Relaxed structures: Pb2Cd2SnS5

Biaxial strain was applied to Pb2Cd2SnS5 in the (110) plane. Positive strain is tensile. The atoms and the rest of the lattice relaxed, so that the only stress is the imposed one.

Pb2Cd2SnS5 (I4mm), unstable to distortion according to a learned potential, relaxed in PBEsol (VASP):
{"group": "I4mm", "cell": {"a": 4.043, "c": 28.275}, "sites": [["Cd", "2a", 0, 0, 0.6027], ["Cd", "2a", 0, 0, 0.7986], ["Pb", "2a", 0, 0, 0.2001], ["Pb", "2a", 0, 0, 0.3983], ["S", "2a", 0, 0, 0.0984], ["S", "2a", 0, 0, 0.2985], ["S", "2a", 0, 0, 0.5084], ["S", "2a", 0, 0, 0.6985], ["S", "2a", 0, 0, 0.8913], ["Sn", "2a", 0, 0, 0.0052]]}

Pb2Cd2SnS5 (I4mm), unstable to distortion according to a learned potential, relaxed in r2SCAN (VASP):
{"group": "I4mm", "cell": {"a": 4.102, "c": 28.748}, "sites": [["Cd", "2a", 0, 0, 0.6039], ["Cd", "2a", 0, 0, 0.7963], ["Pb", "2a", 0, 0, 0.2004], ["Pb", "2a", 0, 0, 0.3963], ["S", "2a", 0, 0, 0.0993], ["S", "2a", 0, 0, 0.2978], ["S", "2a", 0, 0, 0.5136], ["S", "2a", 0, 0, 0.6987], ["S", "2a", 0, 0, 0.8857], ["Sn", "2a", 0, 0, 0.008]]}

Pb2Cd2SnS5 (I4mm), unstable to distortion according to a learned potential, relaxed in GAM (VASP):
{"group": "I4mm", "cell": {"a": 4.232, "c": 29.506}, "sites": [["Cd", "2a", 0, 0, 0.6034], ["Cd", "2a", 0, 0, 0.7969], ["Pb", "2a", 0, 0, 0.2003], ["Pb", "2a", 0, 0, 0.3934], ["S", "2a", 0, 0, 0.0999], ["S", "2a", 0, 0, 0.2972], ["S", "2a", 0, 0, 0.5149], ["S", "2a", 0, 0, 0.6982], ["S", "2a", 0, 0, 0.885], ["Sn", "2a", 0, 0, 0.0109]]}

Pb2Cd2SnS5 (I4mm), -1% biaxial strain in the (110) plane, relaxed in HSE06 (VASP):
{"group": "Fmm2", "cell": {"a": 5.737, "b": 5.813, "c": 28.502}, "sites": [["Cd", "4a", 0, 0, 0.6035], ["Cd", "4a", 0, 0, 0.7968], ["Pb", "4a", 0, 0, 0.2003], ["Pb", "4a", 0, 0, 0.3966], ["S", "4a", 0, 0, 0.099], ["S", "4a", 0, 0, 0.2981], ["S", "4a", 0, 0, 0.5128], ["S", "4a", 0, 0, 0.6988], ["S", "4a", 0, 0, 0.8867], ["Sn", "4a", 0, 0, 0.0073]]}

Pb2Cd2SnS5 (I4mm), -1% biaxial strain in the (110) plane, relaxed in PBEsol (VASP):
{"group": "Fmm2", "cell": {"a": 5.661, "b": 5.738, "c": 27.994}, "sites": [["Cd", "4a", 0, 0, 0.6026], ["Cd", "4a", 0, 0, 0.7986], ["Pb", "4a", 0, 0, 0.1999], ["Pb", "4a", 0, 0, 0.3988], ["S", "4a", 0, 0, 0.0982], ["S", "4a", 0, 0, 0.2988], ["S", "4a", 0, 0, 0.5079], ["S", "4a", 0, 0, 0.6989], ["S", "4a", 0, 0, 0.8921], ["Sn", "4a", 0, 0, 0.0042]]}

Pb2Cd2SnS5 (I4mm), -1% biaxial strain in the (110) plane, relaxed in r2SCAN (VASP):
{"group": "Fmm2", "cell": {"a": 5.743, "b": 5.819, "c": 28.464}, "sites": [["Cd", "4a", 0, 0, 0.6036], ["Cd", "4a", 0, 0, 0.7967], ["Pb", "4a", 0, 0, 0.2004], ["Pb", "4a", 0, 0, 0.3975], ["S", "4a", 0, 0, 0.0988], ["S", "4a", 0, 0, 0.2982], ["S", "4a", 0, 0, 0.5124], ["S", "4a", 0, 0, 0.6988], ["S", "4a", 0, 0, 0.8869], ["Sn", "4a", 0, 0, 0.0067]]}

Pb2Cd2SnS5 (I4mm), -1% biaxial strain in the (110) plane, relaxed in GAM (VASP):
{"group": "Fmm2", "cell": {"a": 5.925, "b": 6.011, "c": 29.208}, "sites": [["Cd", "4a", 0, 0, 0.6033], ["Cd", "4a", 0, 0, 0.7971], ["Pb", "4a", 0, 0, 0.2003], ["Pb", "4a", 0, 0, 0.3948], ["S", "4a", 0, 0, 0.0993], ["S", "4a", 0, 0, 0.2976], ["S", "4a", 0, 0, 0.5138], ["S", "4a", 0, 0, 0.6983], ["S", "4a", 0, 0, 0.8859], ["Sn", "4a", 0, 0, 0.0096]]}

Pb2Cd2SnS5 (I4mm), -0.5% biaxial strain in the (110) plane, relaxed in HSE06 (VASP):
{"group": "Fmm2", "cell": {"a": 5.766, "b": 5.804, "c": 28.646}, "sites": [["Cd", "4a", 0, 0, 0.6037], ["Cd", "4a", 0, 0, 0.7966], ["Pb", "4a", 0, 0, 0.2003], ["Pb", "4a", 0, 0, 0.3959], ["S", "4a", 0, 0, 0.0993], ["S", "4a", 0, 0, 0.2978], ["S", "4a", 0, 0, 0.5135], ["S", "4a", 0, 0, 0.6988], ["S", "4a", 0, 0, 0.886], ["Sn", "4a", 0, 0, 0.008]]}

Pb2Cd2SnS5 (I4mm), -0.5% biaxial strain in the (110) plane, relaxed in PBEsol (VASP):
{"group": "Fmm2", "cell": {"a": 5.689, "b": 5.728, "c": 28.136}, "sites": [["Cd", "4a", 0, 0, 0.6027], ["Cd", "4a", 0, 0, 0.7986], ["Pb", "4a", 0, 0, 0.2], ["Pb", "4a", 0, 0, 0.3986], ["S", "4a", 0, 0, 0.0983], ["S", "4a", 0, 0, 0.2986], ["S", "4a", 0, 0, 0.5082], ["S", "4a", 0, 0, 0.6987], ["S", "4a", 0, 0, 0.8918], ["Sn", "4a", 0, 0, 0.0047]]}

Pb2Cd2SnS5 (I4mm), -0.5% biaxial strain in the (110) plane, relaxed in r2SCAN (VASP):
{"group": "Fmm2", "cell": {"a": 5.772, "b": 5.809, "c": 28.608}, "sites": [["Cd", "4a", 0, 0, 0.6037], ["Cd", "4a", 0, 0, 0.7965], ["Pb", "4a", 0, 0, 0.2004], ["Pb", "4a", 0, 0, 0.397], ["S", "4a", 0, 0, 0.099], ["S", "4a", 0, 0, 0.298], ["S", "4a", 0, 0, 0.513], ["S", "4a", 0, 0, 0.6987], ["S", "4a", 0, 0, 0.8863], ["Sn", "4a", 0, 0, 0.0074]]}

Pb2Cd2SnS5 (I4mm), -0.5% biaxial strain in the (110) plane, relaxed in GAM (VASP):
{"group": "Fmm2", "cell": {"a": 5.955, "b": 5.997, "c": 29.355}, "sites": [["Cd", "4a", 0, 0, 0.6033], ["Cd", "4a", 0, 0, 0.797], ["Pb", "4a", 0, 0, 0.2003], ["Pb", "4a", 0, 0, 0.3942], ["S", "4a", 0, 0, 0.0996], ["S", "4a", 0, 0, 0.2974], ["S", "4a", 0, 0, 0.5143], ["S", "4a", 0, 0, 0.6982], ["S", "4a", 0, 0, 0.8855], ["Sn", "4a", 0, 0, 0.0102]]}

Pb2Cd2SnS5 (I4mm), +0.5% biaxial strain in the (110) plane, relaxed in HSE06 (VASP):
{"group": "Fmm2", "cell": {"a": 5.788, "b": 5.824, "c": 28.934}, "sites": [["Cd", "4a", 0, 0, 0.2041], ["Cd", "4a", 0, 0, 0.3958], ["Pb", "4a", 0, 0, 0.6058], ["Pb", "4a", 0, 0, 0.7997], ["S", "4a", 0, 0, 0.1156], ["S", "4a", 0, 0, 0.3012], ["S", "4a", 0, 0, 0.4849], ["S", "4a", 0, 0, 0.7027], ["S", "4a", 0, 0, 0.8999], ["Sn", "4a", 0, 0, 0.9903]]}

Pb2Cd2SnS5 (I4mm), +0.5% biaxial strain in the (110) plane, relaxed in PBEsol (VASP):
{"group": "Fmm2", "cell": {"a": 5.709, "b": 5.746, "c": 28.418}, "sites": [["Cd", "4a", 0, 0, 0.2015], ["Cd", "4a", 0, 0, 0.3972], ["Pb", "4a", 0, 0, 0.602], ["Pb", "4a", 0, 0, 0.7998], ["S", "4a", 0, 0, 0.1092], ["S", "4a", 0, 0, 0.3017], ["S", "4a", 0, 0, 0.4912], ["S", "4a", 0, 0, 0.7017], ["S", "4a", 0, 0, 0.9015], ["Sn", "4a", 0, 0, 0.9942]]}

Pb2Cd2SnS5 (I4mm), +0.5% biaxial strain in the (110) plane, relaxed in r2SCAN (VASP):
{"group": "Fmm2", "cell": {"a": 5.793, "b": 5.83, "c": 28.895}, "sites": [["Cd", "4a", 0, 0, 0.2039], ["Cd", "4a", 0, 0, 0.3959], ["Pb", "4a", 0, 0, 0.6044], ["Pb", "4a", 0, 0, 0.7996], ["S", "4a", 0, 0, 0.1151], ["S", "4a", 0, 0, 0.3013], ["S", "4a", 0, 0, 0.4857], ["S", "4a", 0, 0, 0.7025], ["S", "4a", 0, 0, 0.9004], ["Sn", "4a", 0, 0, 0.9912]]}

Pb2Cd2SnS5 (I4mm), +0.5% biaxial strain in the (110) plane, relaxed in GAM (VASP):
{"group": "Fmm2", "cell": {"a": 5.973, "b": 6.015, "c": 29.65}, "sites": [["Cd", "4a", 0, 0, 0.2032], ["Cd", "4a", 0, 0, 0.3965], ["Pb", "4a", 0, 0, 0.6073], ["Pb", "4a", 0, 0, 0.7998], ["S", "4a", 0, 0, 0.1155], ["S", "4a", 0, 0, 0.3018], ["S", "4a", 0, 0, 0.4846], ["S", "4a", 0, 0, 0.703], ["S", "4a", 0, 0, 0.8998], ["Sn", "4a", 0, 0, 0.9885]]}

Pb2Cd2SnS5 (I4mm), +1% biaxial strain in the (110) plane, relaxed in HSE06 (VASP):
{"group": "Fmm2", "cell": {"a": 5.782, "b": 5.853, "c": 29.078}, "sites": [["Cd", "4a", 0, 0, 0.2045], ["Cd", "4a", 0, 0, 0.3954], ["Pb", "4a", 0, 0, 0.6069], ["Pb", "4a", 0, 0, 0.7997], ["S", "4a", 0, 0, 0.1165], ["S", "4a", 0, 0, 0.3011], ["S", "4a", 0, 0, 0.4839], ["S", "4a", 0, 0, 0.7031], ["S", "4a", 0, 0, 0.8994], ["Sn", "4a", 0, 0, 0.9894]]}

Pb2Cd2SnS5 (I4mm), +1% biaxial strain in the (110) plane, relaxed in PBEsol (VASP):
{"group": "Fmm2", "cell": {"a": 5.7, "b": 5.775, "c": 28.56}, "sites": [["Cd", "4a", 0, 0, 0.2016], ["Cd", "4a", 0, 0, 0.3971], ["Pb", "4a", 0, 0, 0.6023], ["Pb", "4a", 0, 0, 0.7998], ["S", "4a", 0, 0, 0.1098], ["S", "4a", 0, 0, 0.3018], ["S", "4a", 0, 0, 0.4908], ["S", "4a", 0, 0, 0.7018], ["S", "4a", 0, 0, 0.9013], ["Sn", "4a", 0, 0, 0.9936]]}

Pb2Cd2SnS5 (I4mm), +1% biaxial strain in the (110) plane, relaxed in r2SCAN (VASP):
{"group": "Fmm2", "cell": {"a": 5.785, "b": 5.859, "c": 29.039}, "sites": [["Cd", "4a", 0, 0, 0.2043], ["Cd", "4a", 0, 0, 0.3956], ["Pb", "4a", 0, 0, 0.6053], ["Pb", "4a", 0, 0, 0.7996], ["S", "4a", 0, 0, 0.1159], ["S", "4a", 0, 0, 0.3013], ["S", "4a", 0, 0, 0.4848], ["S", "4a", 0, 0, 0.7028], ["S", "4a", 0, 0, 0.9], ["Sn", "4a", 0, 0, 0.9904]]}

Pb2Cd2SnS5 (I4mm), +1% biaxial strain in the (110) plane, relaxed in GAM (VASP):
{"group": "Fmm2", "cell": {"a": 5.963, "b": 6.045, "c": 29.798}, "sites": [["Cd", "4a", 0, 0, 0.2033], ["Cd", "4a", 0, 0, 0.3964], ["Pb", "4a", 0, 0, 0.6081], ["Pb", "4a", 0, 0, 0.7998], ["S", "4a", 0, 0, 0.1161], ["S", "4a", 0, 0, 0.3019], ["S", "4a", 0, 0, 0.4839], ["S", "4a", 0, 0, 0.7032], ["S", "4a", 0, 0, 0.8995], ["Sn", "4a", 0, 0, 0.9877]]}

Pb2Cd2SnS5 (I4mm), +1% biaxial strain in the (110) plane, other dimensions held, relaxed in HSE06 (VASP):
{"group": "Fmm2", "cell": {"a": 5.795, "b": 5.853, "c": 29.078}, "sites": [["Cd", "4a", 0, 0, 0.2044], ["Cd", "4a", 0, 0, 0.3953], ["Pb", "4a", 0, 0, 0.607], ["Pb", "4a", 0, 0, 0.7997], ["S", "4a", 0, 0, 0.1166], ["S", "4a", 0, 0, 0.3011], ["S", "4a", 0, 0, 0.484], ["S", "4a", 0, 0, 0.7031], ["S", "4a", 0, 0, 0.8994], ["Sn", "4a", 0, 0, 0.9893]]}

Pb2Cd2SnS5 (I4mm), +1% biaxial strain in the (110) plane, other dimensions held, relaxed in PBEsol (VASP):
{"group": "Fmm2", "cell": {"a": 5.718, "b": 5.775, "c": 28.56}, "sites": [["Cd", "4a", 0, 0, 0.2016], ["Cd", "4a", 0, 0, 0.3971], ["Pb", "4a", 0, 0, 0.6024], ["Pb", "4a", 0, 0, 0.7998], ["S", "4a", 0, 0, 0.11], ["S", "4a", 0, 0, 0.3018], ["S", "4a", 0, 0, 0.4907], ["S", "4a", 0, 0, 0.7018], ["S", "4a", 0, 0, 0.9013], ["Sn", "4a", 0, 0, 0.9935]]}

Pb2Cd2SnS5 (I4mm), +1% biaxial strain in the (110) plane, other dimensions held, relaxed in r2SCAN (VASP):
{"group": "Fmm2", "cell": {"a": 5.801, "b": 5.859, "c": 29.039}, "sites": [["Cd", "4a", 0, 0, 0.2043], ["Cd", "4a", 0, 0, 0.3956], ["Pb", "4a", 0, 0, 0.6055], ["Pb", "4a", 0, 0, 0.7996], ["S", "4a", 0, 0, 0.1159], ["S", "4a", 0, 0, 0.3013], ["S", "4a", 0, 0, 0.4847], ["S", "4a", 0, 0, 0.7028], ["S", "4a", 0, 0, 0.9], ["Sn", "4a", 0, 0, 0.9903]]}

Pb2Cd2SnS5 (I4mm), +1% biaxial strain in the (110) plane, other dimensions held, relaxed in GAM (VASP):
{"group": "Fmm2", "cell": {"a": 5.985, "b": 6.045, "c": 29.798}, "sites": [["Cd", "4a", 0, 0, 0.2034], ["Cd", "4a", 0, 0, 0.3963], ["Pb", "4a", 0, 0, 0.6083], ["Pb", "4a", 0, 0, 0.7998], ["S", "4a", 0, 0, 0.1163], ["S", "4a", 0, 0, 0.3019], ["S", "4a", 0, 0, 0.4838], ["S", "4a", 0, 0, 0.7033], ["S", "4a", 0, 0, 0.8994], ["Sn", "4a", 0, 0, 0.9876]]}
